Relaxed structures: MoW

The amount of Pb in MoW was varied, by putting it in place of one Mo atom in cells of 32, 16 and 8 atoms. In each cell the atoms and the lattice relaxed.

MoW (Pm-3m), relaxed in MS0 (VASP):
{"group": "Pm-3m", "cell": {"a": 3.147}, "sites": [["Mo", "1b", 0.5, 0.5, 0.5], ["W", "1a", 0, 0, 0]]}

MoW (Pm-3m), relaxed in rSCAN (GPAW):
{"group": "Pm-3m", "cell": {"a": 3.157}, "sites": [["Mo", "1b", 0.5, 0.5, 0.5], ["W", "1a", 0, 0, 0]]}

Pb substituting for Mo in MoW (Pm-3m), 6.25% Pb, relaxed in r2SCAN (our DFT code):
{"group": "Fm-3m", "cell": {"a": 12.692}, "sites": [["Mo", "4a", 0, 0, 0], ["Mo", "8c", 0.25, 0.25, 0.25], ["Mo", "24d", 0, 0.25, 0.25], ["Mo", "24e", 0, 0, 0.2498], ["Pb", "4b", 0, 0, 0.5], ["W", "32f", 0.1239, 0.1239, 0.1239], ["W", "32f", 0.1293, 0.1293, 0.3707]]}

Pb substituting for Mo in MoW (Pm-3m), 6.25% Pb, relaxed in PBEsol (our DFT code):
{"group": "Fm-3m", "cell": {"a": 12.622}, "sites": [["Mo", "4a", 0, 0, 0], ["Mo", "8c", 0.25, 0.25, 0.25], ["Mo", "24d", 0, 0.25, 0.25], ["Mo", "24e", 0, 0, 0.2496], ["Pb", "4b", 0, 0, 0.5], ["W", "32f", 0.124, 0.124, 0.124], ["W", "32f", 0.1293, 0.1293, 0.3707]]}

Pb substituting for Mo in MoW (Pm-3m), 6.25% Pb, relaxed in MS0 (VASP):
{"group": "Fm-3m", "cell": {"a": 12.646}, "sites": [["Mo", "4a", 0, 0, 0], ["Mo", "8c", 0.25, 0.25, 0.25], ["Mo", "24d", 0, 0.25, 0.25], ["Mo", "24e", 0, 0, 0.2498], ["Pb", "4b", 0, 0, 0.5], ["W", "32f", 0.124, 0.124, 0.124], ["W", "32f", 0.1293, 0.1293, 0.3707]]}

Pb substituting for Mo in MoW (Pm-3m), 6.25% Pb, relaxed in HSE06 (our DFT code):
{"group": "Fm-3m", "cell": {"a": 12.646}, "sites": [["Mo", "4a", 0, 0, 0], ["Mo", "8c", 0.25, 0.25, 0.25], ["Mo", "24d", 0, 0.25, 0.25], ["Mo", "24e", 0, 0, 0.25], ["Pb", "4b", 0, 0, 0.5], ["W", "32f", 0.1238, 0.1238, 0.1238], ["W", "32f", 0.1294, 0.1294, 0.3706]]}

Pb substituting for Mo in MoW (Pm-3m), 12.5% Pb, relaxed in r2SCAN (our DFT code):
{"group": "Pm-3m", "cell": {"a": 6.373}, "sites": [["Mo", "1b", 0.5, 0.5, 0.5], ["Mo", "3c", 0, 0.5, 0.5], ["Mo", "3d", 0, 0, 0.5], ["Pb", "1a", 0, 0, 0], ["W", "8g", 0.2568, 0.2568, 0.2568]]}

Pb substituting for Mo in MoW (Pm-3m), 12.5% Pb, relaxed in PBEsol (our DFT code):
{"group": "Pm-3m", "cell": {"a": 6.337}, "sites": [["Mo", "1b", 0.5, 0.5, 0.5], ["Mo", "3c", 0, 0.5, 0.5], ["Mo", "3d", 0, 0, 0.5], ["Pb", "1a", 0, 0, 0], ["W", "8g", 0.2568, 0.2568, 0.2568]]}

Pb substituting for Mo in MoW (Pm-3m), 12.5% Pb, relaxed in MS0 (VASP):
{"group": "Pm-3m", "cell": {"a": 6.348}, "sites": [["Mo", "1b", 0.5, 0.5, 0.5], ["Mo", "3c", 0, 0.5, 0.5], ["Mo", "3d", 0, 0, 0.5], ["Pb", "1a", 0, 0, 0], ["W", "8g", 0.2568, 0.2568, 0.2568]]}

Pb substituting for Mo in MoW (Pm-3m), 12.5% Pb, relaxed in HSE06 (our DFT code):
{"group": "Pm-3m", "cell": {"a": 6.35}, "sites": [["Mo", "1b", 0.5, 0.5, 0.5], ["Mo", "3c", 0, 0.5, 0.5], ["Mo", "3d", 0, 0, 0.5], ["Pb", "1a", 0, 0, 0], ["W", "8g", 0.2568, 0.2568, 0.2568]]}

Pb substituting for Mo in MoW (Pm-3m), 25% Pb, relaxed in r2SCAN (our DFT code):
{"group": "Im-3m", "cell": {"a": 6.422}, "sites": [["Mo", "6b", 0, 0, 0.5], ["Pb", "2a", 0, 0, 0], ["W", "8c", 0.25, 0.25, 0.25]]}

Pb substituting for Mo in MoW (Pm-3m), 25% Pb, relaxed in PBEsol (our DFT code):
{"group": "Im-3m", "cell": {"a": 6.388}, "sites": [["Mo", "6b", 0, 0, 0.5], ["Pb", "2a", 0, 0, 0], ["W", "8c", 0.25, 0.25, 0.25]]}

Pb substituting for Mo in MoW (Pm-3m), 25% Pb, relaxed in LDA (GPAW):
{"group": "Im-3m", "cell": {"a": 6.341}, "sites": [["Mo", "6b", 0, 0, 0.5], ["Pb", "2a", 0, 0, 0], ["W", "8c", 0.25, 0.25, 0.25]]}

Pb substituting for Mo in MoW (Pm-3m), 25% Pb, relaxed in MS0 (VASP):
{"group": "Im-3m", "cell": {"a": 6.397}, "sites": [["Mo", "6b", 0, 0, 0.5], ["Pb", "2a", 0, 0, 0], ["W", "8c", 0.25, 0.25, 0.25]]}

Pb substituting for Mo in MoW (Pm-3m), 25% Pb, relaxed in rSCAN (GPAW):
{"group": "Im-3m", "cell": {"a": 6.421}, "sites": [["Mo", "6b", 0, 0, 0.5], ["Pb", "2a", 0, 0, 0], ["W", "8c", 0.25, 0.25, 0.25]]}

Pb substituting for Mo in MoW (Pm-3m), 25% Pb, relaxed in HSE06 (our DFT code):
{"group": "Im-3m", "cell": {"a": 6.399}, "sites": [["Mo", "6b", 0, 0, 0.5], ["Pb", "2a", 0, 0, 0], ["W", "8c", 0.25, 0.25, 0.25]]}
